Nb4InSiC2 (P-6m2)

Nb4InSiC2 was modelled from Nb4InGaC2 (P-6m2) by replacing Ga by Si.

Method
r2SCAN: meta-GGA DFT, gave the structure
PBEsol: plane-wave DFT, relaxed for itself

Computing times, on virtual CPUs of a shared AMD EPYC server
Method | k-points | One run
r2SCAN | 13×13×3 | 57 s on 1 CPU
PBEsol | 13×13×3 | 19 s on 1 CPU
HSE06 | 11×11×3 | 38 s on 6 CPUs
HISS | 11×11×3 | 34 s on 6 CPUs
One run is the wall time to compute the 8-atom cell from scratch, at fixed geometry with those k-points, plus any analysis of its bands, orbitals and charges, which differs between methods.

The formation energy's elemental references include diamond-cubic C. The resistivity is only the part that phonons cause in a perfect, ordered crystal, by the Boltzmann equation with harmonic phonons and no thermal expansion. In tests, half of 74 compounds measured 1.1 to 2 times r2SCAN's value, or 1.2 to 2.1 times PBEsol's, in part from their defects. A quarter measured more, carbides often several times as much, and a few about a third less than was computed. The mean over directions is the inverse of the mean conductivity, and is near a polycrystal's value.

Structure
Hexagonal, P-6m2 (No. 187), with a = 3.206 Å, c = 13.382 Å
C 2h (1/3, 2/3, 0.2666)
Si 1b (0, 0, 1/2)
Nb 2i (2/3, 1/3, 0.3579), 2g (0, 0, 0.1795)
In 1e (2/3, 1/3, 0)

Stability
At 0 K, r2SCAN finds no imaginary vibration in a supercell of 400 atoms.

Properties
Property | r2SCAN | PBEsol
Formation energy (eV/atom) | −0.593 | −0.583
Volume per atom (Å³) | 14.89 | 14.56
Resistivity from phonons at 300 K (mean over directions), in μΩ cm | 32.8 | 25.5
Bulk modulus (GPa) | n/a | 192

It has no band gap in r2SCAN, and the states at the Fermi level are mainly Nb d. It has none in HSE06 or HISS either.